Computed properties of WMoVCrC2 (P4mm)

WMoVCrC2 was built from NbMoCr2C2 (P4mm; itself made from NbCrN by substitution) by replacing 50% of the Cr by V in an ordered pattern, then replacing Nb by W.

Method
We optimised the atoms and lattice with plane-wave r2SCAN in our DFT code, keeping the symmetry. For comparison we relaxed it with the hybrid HSE06 (our DFT code) and PBEsol (our DFT code).

Computing times, on virtual CPUs of a shared AMD EPYC server
Method | k-points | One run
r2SCAN (our DFT code) | 11×11×5 | 43 s on 1 CPU
r2SCAN (VASP) | 11×11×5 | not given
PBEsol (our DFT code) | 11×11×5 | 24 s on 1 CPU
LAK (VASP) | 11×11×5 | not given
HSE06 (our DFT code) | 9×9×4 | 52 s on 2 CPUs
HSEsol (our DFT code) | 9×9×4 | 52 s on 2 CPUs
PBEsol+DMFT (w2dynamics) | 18×18×8 | not given
One run is the wall time to compute the 6-atom cell from scratch, at fixed geometry with those k-points, plus any analysis of its bands, orbitals and charges, which differs between methods. DMFT's k-points and times are for primitive cells, which can have fewer atoms, and one run covers its bands and all the iterations of its loop.

The properties listed below are for a state with no moment on Cr. The formation energy's elemental references include diamond-cubic C. HSE06 tends to make a metal's bands too wide and its moments too large, so a GGA is often nearer to measurement. The density of states is a broadened average over interpolated bands, and can be 20% or more from the value at the Fermi level itself.

Structure
The crystal is tetragonal (P4mm). Its primitive cell in fractional coordinates:
a, b, c = 3.016, 3.016, 7.28 Å; α, β, γ = 90°, 90°, 90°
C 0 0 0.1345
C 0.5 0.5 0.8611
V 0 0 0.4167
Cr 0.5 0.5 0.5876
W 0 0 0.828
Mo 0.5 0.5 0.1721

Stability
At 0 K, r2SCAN finds no imaginary vibration at the zone centre.

Properties
Formation energy (eV/atom): r2SCAN gives −0.072, HSE06 gives 0.071, PBEsol gives −0.119
Volume per atom (Å³): r2SCAN gives 11.04, HSE06 gives 10.83, PBEsol gives 10.87
Bulk modulus (GPa): HSE06 gives 336, PBEsol gives 318
Density of states at E_F (states/eV per atom): r2SCAN gives 0.44, HSE06 gives 0.34, PBEsol gives 0.45
Shear modulus (GPa): HSE06 gives 194, PBEsol gives 188
Debye temperature from elasticity (K): HSE06 gives 646, PBEsol gives 636

It has no band gap in r2SCAN, and the states at the Fermi level are mainly Cr d, Mo d and V d. It has none in HSE06 or HSEsol either. Dynamical mean-field theory (PBEsol+DMFT in w2dynamics; U = 4.5 eV and J = 0.7 eV on Cr d; U = 3.2 eV and J = 0.53 eV on Mo d; U = 4.9 eV and J = 0.64 eV on V d) describes the paramagnet at 600 K. Such results depend on U and J. The paramagnet is a Fermi liquid. It has a mass enhancement of 1.2 and no large unscreened d moment.